Relaxed structures: TiZn3

In TiZn3, every Ti atom was replaced by Sc or V. Each began in the structure of TiZn3, and the atoms and the lattice relaxed within its symmetry.

TiZn3 (P63/mmc), relaxed in AM05 (Quantum ESPRESSO):
{"group": "P6_3/mmc", "cell": {"a": 5.515, "c": 4.263}, "sites": [["Ti", "2c", "1/3", "2/3", 0.25], ["Zn", "6h", 0.1645, 0.329, 0.75]]}

TiZn3 (P63/mmc), relaxed in TPSS (VASP):
{"group": "P6_3/mmc", "cell": {"a": 5.534, "c": 4.289}, "sites": [["Ti", "2c", "1/3", "2/3", 0.25], ["Zn", "6h", 0.1646, 0.3292, 0.75]]}

TiZn3 (P63/mmc), relaxed in mBEEF (VASP):
{"group": "P6_3/mmc", "cell": {"a": 5.535, "c": 4.341}, "sites": [["Ti", "2c", "1/3", "2/3", 0.25], ["Zn", "6h", 0.1632, 0.3263, 0.75]]}

ScZn3 (P63/mmc), relaxed in r2SCAN (our DFT code):
{"group": "P6_3/mmc", "cell": {"a": 5.858, "c": 4.326}, "sites": [["Sc", "2c", "1/3", "2/3", 0.25], ["Zn", "6h", 0.1573, 0.3145, 0.75]]}

ScZn3 (P63/mmc), relaxed in AM05 (Quantum ESPRESSO):
{"group": "P6_3/mmc", "cell": {"a": 5.788, "c": 4.299}, "sites": [["Sc", "2c", "1/3", "2/3", 0.25], ["Zn", "6h", 0.1581, 0.3162, 0.75]]}

ScZn3 (P63/mmc), relaxed in TPSS (VASP):
{"group": "P6_3/mmc", "cell": {"a": 5.811, "c": 4.329}, "sites": [["Sc", "2c", "1/3", "2/3", 0.25], ["Zn", "6h", 0.1583, 0.3167, 0.75]]}

VZn3 (P63/mmc), spin-polarized, relaxed in AM05 (Quantum ESPRESSO):
{"group": "P6_3/mmc", "cell": {"a": 5.369, "c": 4.246}, "sites": [["V", "2c", "1/3", "2/3", 0.25], ["Zn", "6h", 0.1672, 0.3345, 0.75]]}

VZn3 (P63/mmc), spin-polarized, relaxed in TPSS (VASP):
{"group": "P6_3/mmc", "cell": {"a": 5.38, "c": 4.324}, "sites": [["V", "2c", "1/3", "2/3", 0.25], ["Zn", "6h", 0.1675, 0.335, 0.75]]}

ScZn3 (P63/mmc), held on the lattice of TiZn3, relaxed in r2SCAN (our DFT code):
{"group": "P6_3/mmc", "cell": {"a": 5.566, "c": 4.298}, "sites": [["Sc", "2c", "1/3", "2/3", 0.25], ["Zn", "6h", 0.1599, 0.3198, 0.75]]}

ScZn3 (P63/mmc), held on the lattice of TiZn3, relaxed in PBEsol (our DFT code):
{"group": "P6_3/mmc", "cell": {"a": 5.533, "c": 4.273}, "sites": [["Sc", "2c", "1/3", "2/3", 0.25], ["Zn", "6h", 0.1604, 0.3208, 0.75]]}

ScZn3 (P63/mmc), held on the lattice of TiZn3, relaxed in AM05 (Quantum ESPRESSO):
{"group": "P6_3/mmc", "cell": {"a": 5.514, "c": 4.264}, "sites": [["Sc", "2c", "1/3", "2/3", 0.25], ["Zn", "6h", 0.1604, 0.3208, 0.75]]}

ScZn3 (P63/mmc), held on the lattice of TiZn3, relaxed in TPSS (VASP):
{"group": "P6_3/mmc", "cell": {"a": 5.534, "c": 4.288}, "sites": [["Sc", "2c", "1/3", "2/3", 0.25], ["Zn", "6h", 0.1606, 0.3212, 0.75]]}
